Relaxed structures: In2AlN3

In In2AlN3, one N atom in 24 (site 2 of 4) was replaced by C or As. All runs used one cell of 48 atoms, in which the atoms and the lattice relaxed.

In2AlN3 (R3), relaxed in r2SCAN+D4:
{"group": "R3", "cell": {"a": 5.852, "c": 16.496}, "sites": [["Al", "3a", 0, 0, 0.3303], ["Al", "3a", 0, 0, 0.6674], ["In", "3a", 0, 0, 0.001], ["In", "9b", 0.0078, 0.6679, 0.1657], ["N", "3a", 0, 0, 0.2149], ["N", "3a", 0, 0, 0.5538], ["N", "3a", 0, 0, 0.8736], ["N", "9b", 0.0031, 0.6339, 0.034]]}

C substituting for N (site 2 of 4) in In2AlN3 (R3), 1 in 24, spin-polarized, relaxed in r2SCAN:
{"group": "R3", "cell": {"a": 11.729, "c": 16.639}, "sites": [["Al", "3a", 0, 0, 0.328], ["Al", "3a", 0, 0, 0.6706], ["Al", "9b", 0.0002, 0.5005, 0.3331], ["Al", "9b", 0.167, 0.3341, 0.0022], ["C", "3a", 0, 0, 0.4452], ["In", "3a", 0, 0, 0.9988], ["In", "9b", 0.0016, 0.5002, 0.0003], ["In", "9b", 0.0029, 0.6684, 0.8346], ["In", "9b", 0.0049, 0.1705, 0.8348], ["In", "9b", 0.1632, 0.0007, 0.5035], ["In", "9b", 0.1656, 0.4955, 0.8328], ["N", "3a", 0, 0, 0.1256], ["N", "3a", 0, 0, 0.7858], ["N", "9b", 0.0003, 0.5015, 0.4462], ["N", "9b", 0.0013, 0.1845, 0.9661], ["N", "9b", 0.0016, 0.6839, 0.9659], ["N", "9b", 0.0158, 0.1659, 0.6347], ["N", "9b", 0.1661, 0.3336, 0.4606], ["N", "9b", 0.1664, 0.3338, 0.1174], ["N", "9b", 0.1693, 0.0179, 0.2965]]}

C substituting for N (site 2 of 4) in In2AlN3 (R3), 1 in 24, spin-polarized, relaxed in PBEsol:
{"group": "R3", "cell": {"a": 11.711, "c": 16.62}, "sites": [["Al", "3a", 0, 0, 0.3282], ["Al", "3a", 0, 0, 0.6702], ["Al", "9b", 0.0002, 0.5005, 0.3328], ["Al", "9b", 0.167, 0.3341, 0.0021], ["C", "3a", 0, 0, 0.4455], ["In", "3a", 0, 0, 0.9989], ["In", "9b", 0.0015, 0.5002, 0.0003], ["In", "9b", 0.0028, 0.6682, 0.8348], ["In", "9b", 0.005, 0.1704, 0.8349], ["In", "9b", 0.163, 0.0008, 0.5034], ["In", "9b", 0.1655, 0.4955, 0.8331], ["N", "3a", 0, 0, 0.1257], ["N", "3a", 0, 0, 0.7858], ["N", "9b", 0.0003, 0.5016, 0.4463], ["N", "9b", 0.0014, 0.1839, 0.9659], ["N", "9b", 0.0016, 0.6833, 0.9657], ["N", "9b", 0.0152, 0.1659, 0.6345], ["N", "9b", 0.1661, 0.3337, 0.4607], ["N", "9b", 0.1663, 0.3336, 0.1176], ["N", "9b", 0.1693, 0.0173, 0.2964]]}

C substituting for N (site 2 of 4) in In2AlN3 (R3), 1 in 24, spin-polarized, relaxed in r2SCAN+D4:
{"group": "R3", "cell": {"a": 11.697, "c": 16.596}, "sites": [["Al", "3a", 0, 0, 0.3279], ["Al", "3a", 0, 0, 0.6706], ["Al", "9b", 0.0002, 0.5005, 0.3331], ["Al", "9b", 0.167, 0.3341, 0.0022], ["C", "3a", 0, 0, 0.4451], ["In", "3a", 0, 0, 0.9987], ["In", "9b", 0.0016, 0.5002, 0.0003], ["In", "9b", 0.0029, 0.6684, 0.8347], ["In", "9b", 0.0049, 0.1705, 0.8349], ["In", "9b", 0.1632, 0.0008, 0.5036], ["In", "9b", 0.1655, 0.4955, 0.8328], ["N", "3a", 0, 0, 0.1256], ["N", "3a", 0, 0, 0.7858], ["N", "9b", 0.0003, 0.5016, 0.4461], ["N", "9b", 0.0013, 0.1845, 0.9661], ["N", "9b", 0.0016, 0.6839, 0.9659], ["N", "9b", 0.0158, 0.1658, 0.6348], ["N", "9b", 0.1661, 0.3336, 0.4606], ["N", "9b", 0.1665, 0.3339, 0.1174], ["N", "9b", 0.1693, 0.0179, 0.2965]]}

As substituting for N (site 2 of 4) in In2AlN3 (R3), 1 in 24, relaxed in r2SCAN:
{"group": "R3", "cell": {"a": 11.812, "c": 16.804}, "sites": [["Al", "3a", 0, 0, 0.3076], ["Al", "3a", 0, 0, 0.671], ["Al", "9b", 0.1648, 0.8313, 0.6679], ["Al", "9b", 0.1668, 0.3341, 0.001], ["As", "3a", 0, 0, 0.4453], ["In", "3a", 0, 0, 0.999], ["In", "9b", 0.0003, 0.6646, 0.835], ["In", "9b", 0.0053, 0.5021, 0.0036], ["In", "9b", 0.009, 0.1695, 0.8347], ["In", "9b", 0.1507, 0.4829, 0.1785], ["In", "9b", 0.1664, 0.4937, 0.8281], ["N", "3a", 0, 0, 0.1257], ["N", "3a", 0, 0, 0.785], ["N", "9b", 0.0007, 0.1838, 0.9661], ["N", "9b", 0.0016, 0.5061, 0.4464], ["N", "9b", 0.0021, 0.6828, 0.966], ["N", "9b", 0.0029, 0.5004, 0.7821], ["N", "9b", 0.0151, 0.168, 0.639], ["N", "9b", 0.1687, 0.34, 0.4625], ["N", "9b", 0.1711, 0.018, 0.2911]]}

As substituting for N (site 2 of 4) in In2AlN3 (R3), 1 in 24, relaxed in PBEsol:
{"group": "R3", "cell": {"a": 11.794, "c": 16.78}, "sites": [["Al", "3a", 0, 0, 0.3055], ["Al", "3a", 0, 0, 0.6708], ["Al", "9b", 0.1648, 0.8313, 0.6676], ["Al", "9b", 0.167, 0.3344, 0.0009], ["As", "3a", 0, 0, 0.4438], ["In", "3a", 0, 0, 0.9995], ["In", "9b", 0.0003, 0.6645, 0.8353], ["In", "9b", 0.0055, 0.5022, 0.0038], ["In", "9b", 0.0088, 0.1692, 0.8351], ["In", "9b", 0.1515, 0.4835, 0.1786], ["In", "9b", 0.1657, 0.493, 0.828], ["N", "3a", 0, 0, 0.1266], ["N", "3a", 0, 0, 0.7852], ["N", "9b", 0.0007, 0.1832, 0.9662], ["N", "9b", 0.002, 0.5064, 0.4465], ["N", "9b", 0.0021, 0.6822, 0.9659], ["N", "9b", 0.0025, 0.5004, 0.7823], ["N", "9b", 0.0143, 0.1679, 0.639], ["N", "9b", 0.1685, 0.3398, 0.4628], ["N", "9b", 0.1714, 0.0174, 0.2909]]}

As substituting for N (site 2 of 4) in In2AlN3 (R3), 1 in 24, relaxed in r2SCAN+D4:
{"group": "R3", "cell": {"a": 11.778, "c": 16.761}, "sites": [["Al", "3a", 0, 0, 0.3073], ["Al", "3a", 0, 0, 0.6711], ["Al", "9b", 0.1648, 0.8313, 0.6679], ["Al", "9b", 0.1668, 0.3342, 0.001], ["As", "3a", 0, 0, 0.445], ["In", "3a", 0, 0, 0.999], ["In", "9b", 0.0003, 0.6645, 0.8351], ["In", "9b", 0.0054, 0.5022, 0.0037], ["In", "9b", 0.0091, 0.1695, 0.8349], ["In", "9b", 0.1509, 0.483, 0.1786], ["In", "9b", 0.1663, 0.4935, 0.8281], ["N", "3a", 0, 0, 0.1257], ["N", "3a", 0, 0, 0.7851], ["N", "9b", 0.0007, 0.1837, 0.9661], ["N", "9b", 0.0016, 0.5062, 0.4463], ["N", "9b", 0.0022, 0.6828, 0.966], ["N", "9b", 0.0028, 0.5003, 0.782], ["N", "9b", 0.015, 0.1679, 0.6391], ["N", "9b", 0.1686, 0.34, 0.4626], ["N", "9b", 0.1712, 0.018, 0.291]]}
